Relaxed structures: Mn5Fe

In Mn5Fe, every Fe atom was replaced by Ru or Os. Each began in the structure of Mn5Fe, and the atoms and the lattice relaxed within its symmetry.

Mn5Fe (Amm2), relaxed in r2SCAN+rVV10:
{"group": "Amm2", "cell": {"a": 3.936, "b": 2.442, "c": 12.769}, "sites": [["Fe", "2b", 0.5, 0, 0.7773], ["Mn", "2a", 0, 0, 0.0006], ["Mn", "2a", 0, 0, 0.3325], ["Mn", "2a", 0, 0, 0.6662], ["Mn", "2b", 0.5, 0, 0.1114], ["Mn", "2b", 0.5, 0, 0.4417]]}

Mn5Fe (Amm2), relaxed in HSE06:
{"group": "Amm2", "cell": {"a": 3.888, "b": 2.425, "c": 12.745}, "sites": [["Fe", "2b", 0.5, 0, 0.777], ["Mn", "2a", 0, 0, 0.0013], ["Mn", "2a", 0, 0, 0.3326], ["Mn", "2a", 0, 0, 0.6658], ["Mn", "2b", 0.5, 0, 0.1126], ["Mn", "2b", 0.5, 0, 0.4403]]}

Mn5Ru (Amm2), relaxed in r2SCAN+rVV10:
{"group": "Amm2", "cell": {"a": 4.003, "b": 2.528, "c": 12.932}, "sites": [["Mn", "2a", 0, 0, 0.0022], ["Mn", "2a", 0, 0, 0.34], ["Mn", "2a", 0, 0, 0.6636], ["Mn", "2b", 0.5, 0, 0.5501], ["Mn", "2b", 0.5, 0, 0.8926], ["Ru", "2b", 0.5, 0, 0.2218]]}

Mn5Ru (Amm2), relaxed in HSE06 (doubtful: it relaxed to a cell whose proportions differ from the given one's by over 8%):
{"group": "Amm2", "cell": {"a": 3.874, "b": 2.651, "c": 12.61}, "sites": [["Mn", "2a", 0, 0, 0.0145], ["Mn", "2a", 0, 0, 0.3489], ["Mn", "2a", 0, 0, 0.6675], ["Mn", "2b", 0.5, 0, 0.5391], ["Mn", "2b", 0.5, 0, 0.8834], ["Ru", "2b", 0.5, 0, 0.217]]}

Mn5Os (Amm2), relaxed in PBEsol:
{"group": "Amm2", "cell": {"a": 4.013, "b": 2.541, "c": 12.966}, "sites": [["Mn", "2a", 0, 0, 0.3367], ["Mn", "2a", 0, 0, 0.6602], ["Mn", "2a", 0, 0, 0.9985], ["Mn", "2b", 0.5, 0, 0.1067], ["Mn", "2b", 0.5, 0, 0.4502], ["Os", "2b", 0.5, 0, 0.7773]]}

Mn5Os (Amm2), relaxed in r2SCAN+rVV10:
{"group": "Amm2", "cell": {"a": 4.019, "b": 2.547, "c": 12.934}, "sites": [["Mn", "2a", 0, 0, 0.0027], ["Mn", "2a", 0, 0, 0.3406], ["Mn", "2a", 0, 0, 0.6638], ["Mn", "2b", 0.5, 0, 0.5485], ["Mn", "2b", 0.5, 0, 0.8927], ["Os", "2b", 0.5, 0, 0.2221]]}

Mn5Os (Amm2), relaxed in HSE06:
{"group": "Amm2", "cell": {"a": 3.898, "b": 2.653, "c": 12.666}, "sites": [["Mn", "2a", 0, 0, 0.3323], ["Mn", "2a", 0, 0, 0.6566], ["Mn", "2a", 0, 0, 0.9855], ["Mn", "2b", 0.5, 0, 0.1122], ["Mn", "2b", 0.5, 0, 0.4623], ["Os", "2b", 0.5, 0, 0.7807]]}
